Relaxed structures: ZrPtGe2

Films of ZrPtGe2 with (100) faces were cut to different thicknesses. Each has the bulk's composition, and bare surfaces. Indices refer to the conventional cell of the ordered crystal (Pmn21). The in-plane lattice was held at the bulk's, and all atoms relaxed.

The (100) surface of ZrPtGe2 (Pmn21), 4.1 Å film, relaxed in PBEsol (Quantum ESPRESSO):
8
Lattice="6.1526 0 0 0 5.5407 0 0 0 15.038" pbc="T T F"
Ge 0.459 4.932 6.07
Pt 0.352 1.962 6.421
Ge 4.424 3.48 6.687
Zr 4.152 0.707 7.08
Zr 2 3.478 7.958
Ge 1.729 0.71 8.351
Pt 5.8 4.733 8.617
Ge 5.693 2.161 8.968

The (100) surface of ZrPtGe2 (Pmn21), 6.1 Å film, relaxed in PBEsol (Quantum ESPRESSO):
12
Lattice="6.1526 0 0 0 5.5407 0 0 0 17.076" pbc="T T F"
Ge 4.523 3.51 6.292
Ge 0.935 4.775 6.295
Pt 0.762 2.163 6.714
Zr 3.585 0.746 6.849
Ge 1.485 0.528 8.538
Ge 5.163 2.185 8.538
Zr 2.458 3.413 8.538
Pt 5.372 4.729 8.538
Zr 3.585 0.746 10.226
Pt 0.762 2.163 10.362
Ge 4.523 3.51 10.784
Ge 0.935 4.775 10.781

The (100) surface of ZrPtGe2 (Pmn21), 8.2 Å film, relaxed in PBEsol (Quantum ESPRESSO):
16
Lattice="6.1526 0 0 0 5.5407 0 0 0 19.114" pbc="T T F"
Ge 4.397 3.507 6.328
Ge 0.559 4.864 6.446
Pt 0.48 2.121 6.651
Zr 4.021 0.719 6.759
Ge 1.904 0.827 8.34
Zr 2.439 3.556 8.454
Pt 5.228 4.565 8.647
Ge 5.294 2.005 8.736
Ge 0.858 4.775 10.378
Pt 0.925 1.795 10.467
Zr 3.713 0.786 10.66
Ge 4.248 3.597 10.774
Zr 2.132 3.489 12.355
Pt 5.672 4.891 12.463
Ge 5.593 2.093 12.668
Ge 1.756 0.736 12.786
